Relaxed structures: InGaAsSb

One point defect at a time was put into InGaAsSb: Sb-on-As antisite; Sb-on-In antisite; As interstitial. The perfect cell has 32 atoms. Its lattice was held, and the atoms relaxed.

A neutral Sb-on-In antisite in InGaAsSb (Pmm2), 32-atom cell, spin-polarized, relaxed in PBEsol (VASP):
{"group": "Fmm2", "cell": {"a": 17.146, "b": 17.321, "c": 12.24}, "sites": [["As", "8c", 0, 0.1234, 0.1318], ["As", "8c", 0, 0.1347, 0.6404], ["As", "16e", 0.2495, 0.1246, 0.1338], ["Ga", "16e", 0.1238, 0.1264, 0.2396], ["Ga", "16e", 0.1267, 0.1261, 0.7434], ["In", "4a", 0, 0, 0.0061], ["In", "8b", 0.25, 0.25, 0.0105], ["In", "8c", 0, 0.2465, 0.0067], ["In", "8d", 0.249, 0, 0.5093], ["Sb", "4a", 0, 0, 0.5159], ["Sb", "8d", 0.1252, 0, 0.3611], ["Sb", "8d", 0.1264, 0, 0.8641], ["Sb", "16e", 0.1257, 0.2494, 0.3658]]}

A neutral As interstitial in InGaAsSb (Pmm2), 32-atom cell, spin-polarized, relaxed in PBEsol (VASP):
33
Lattice="0 -8.5728 6.1198 0 8.5728 6.1198 -8.6603 0 6.1198" pbc="T T T"
As -0.071 -1.976 1.461
As -0.024 2.009 1.502
In -2.178 1.953 3.047
Sb -2.124 4.181 4.741
Sb -6.329 0.049 4.771
Sb -1.974 -0.12 4.977
Ga -0.055 -4.555 6.231
Ga -4.366 -4.263 6.224
Ga -8.569 0.026 6.162
Ga -4.276 4.324 6.235
Ga -4.253 0.05 6.325
As -1.003 -2.436 6.896
As -4.616 -2.129 7.557
As -4.32 2.2 7.565
In -2.129 2.107 8.974
In -6.438 -6.371 9.129
In -2.506 -2.336 9.06
In -6.479 2.142 9.074
In -6.209 6.51 9.07
In -6.676 -2.13 9.178
In -2.162 6.404 9.16
Sb -2.045 -0.08 10.701
Sb -2.223 4.156 10.804
Sb -6.497 4.347 10.774
Sb -6.503 -4.267 10.945
Sb -6.374 0.055 10.879
Ga -4.164 0.101 12.303
Ga -8.622 4.592 12.311
Ga -8.406 0.528 12.472
As -4.168 -2.058 13.595
As -4.294 2.176 13.703
As -8.575 2.605 13.728
As -8.412 -0.931 14.428
